AgBiV2O7 (C2)

This crystal was derived from LiBiV2O7 (C2; itself made from Cd2V2O7 by substitution) by replacing Li by Ag.

The geometry is from PBEsol (ABINIT, 48 Ha cutoff) under symmetry constraints. Values from the machine-learned potential PET-OMAD-S follow a separate relaxation.

Computing times, on virtual CPUs of a shared server
Method | k-points | One run
PBEsol (ABINIT) | 5×5×6 | 10 min on 16 CPUs
PET-OMAD-S | n/a | under 1 s on 1 CPU
One run is the wall time to compute the 11-atom cell from scratch, at fixed geometry with those k-points, plus any analysis of its bands, orbitals and charges, which differs between methods.

data_AgBiV2O7
_symmetry_space_group_name_H-M 'C2'
_symmetry_Int_Tables_number 5
_cell_length_a 7.287
_cell_length_b 9.107
_cell_length_c 5.038
_cell_angle_alpha 90
_cell_angle_beta 101.4
_cell_angle_gamma 90
loop_
_atom_site_label
_atom_site_fract_x
_atom_site_fract_y
_atom_site_fract_z
Ag1 0 0.293 0.5
O1 0.2572 0.3466 0.2485
O2 0.2501 0.1502 0.7214
O3 0 0.0073 0
O4 0.3859 0.0053 0.221
V1 0.2746 0.5028 0.079
Bi1 0 0.6898 0.5

V has 4 O at 1.68 to 1.77 Å; Ag has 6 O at 2.34 to 2.51 Å; Bi has 6 O at 2.24 to 2.43 Å.

At 0 K, PET-OMAD-S finds no imaginary vibration in a supercell of 22 atoms.

Property | PBEsol | PET-OMAD-S
Formation energy (eV/atom) | −1.855 | n/a
Volume per atom (Å³) | 14.90 | 14.80
Bulk modulus (GPa) | n/a | 55